Relaxed structures: RuTe2

In RuTe2, one Ru atom in 8 was replaced by Fe, Ta or Bi. All runs used one cell of 24 atoms, in which the atoms and the lattice relaxed.

RuTe2 (Pnnm), relaxed in PBE (VASP):
{"group": "Pnnm", "cell": {"a": 5.346, "b": 6.463, "c": 4.064}, "sites": [["Ru", "2a", 0, 0, 0], ["Te", "4g", 0.2216, 0.6337, 0]]}

Fe substituting for Ru in RuTe2 (Pnnm), 1 in 8, relaxed in PBE (VASP) (doubtful):
{"group": "C2/m", "cell": {"a": 10.674, "b": 16.171, "c": 8.363, "beta": 129.65}, "sites": [["Fe", "2a", 0, 0, 0], ["Ru", "2b", 0, 0.5, 0], ["Ru", "4g", 0, 0.2484, 0], ["Ru", "4h", 0, 0.1249, 0.5], ["Ru", "4h", 0, 0.3756, 0.5], ["Te", "4i", 0.0694, 0, 0.3584], ["Te", "4i", 0.074, 0.5, 0.3672], ["Te", "8j", 0.0721, 0.2501, 0.3662], ["Te", "8j", 0.2034, 0.1219, 0.1327], ["Te", "8j", 0.2061, 0.3747, 0.1334]]}

Ta substituting for Ru in RuTe2 (Pnnm), 1 in 8, spin-polarized, relaxed in PBE (VASP):
{"group": "C2/m", "cell": {"a": 10.943, "b": 16.034, "c": 8.507, "beta": 129.74}, "sites": [["Ru", "2b", 0, 0.5, 0], ["Ru", "4g", 0, 0.2474, 0], ["Ru", "4h", 0, 0.1256, 0.5], ["Ru", "4h", 0, 0.3726, 0.5], ["Ta", "2a", 0, 0, 0], ["Te", "4i", 0.0717, 0.5, 0.3646], ["Te", "4i", 0.0726, 0, 0.3674], ["Te", "8j", 0.0741, 0.249, 0.366], ["Te", "8j", 0.2053, 0.3737, 0.1371], ["Te", "8j", 0.2173, 0.1266, 0.1391]]}

Bi substituting for Ru in RuTe2 (Pnnm), 1 in 8, relaxed in PBE (VASP):
{"group": "C2/m", "cell": {"a": 10.937, "b": 16.593, "c": 8.572, "beta": 129.46}, "sites": [["Bi", "2a", 0, 0, 0], ["Ru", "2b", 0, 0.5, 0], ["Ru", "4g", 0, 0.2549, 0], ["Ru", "4h", 0, 0.1265, 0.5], ["Ru", "4h", 0, 0.3724, 0.5], ["Te", "4i", 0.0629, 0.5, 0.3611], ["Te", "4i", 0.0883, 0, 0.4068], ["Te", "8j", 0.0737, 0.25, 0.3671], ["Te", "8j", 0.2044, 0.3762, 0.1348], ["Te", "8j", 0.2225, 0.1423, 0.1418]]}
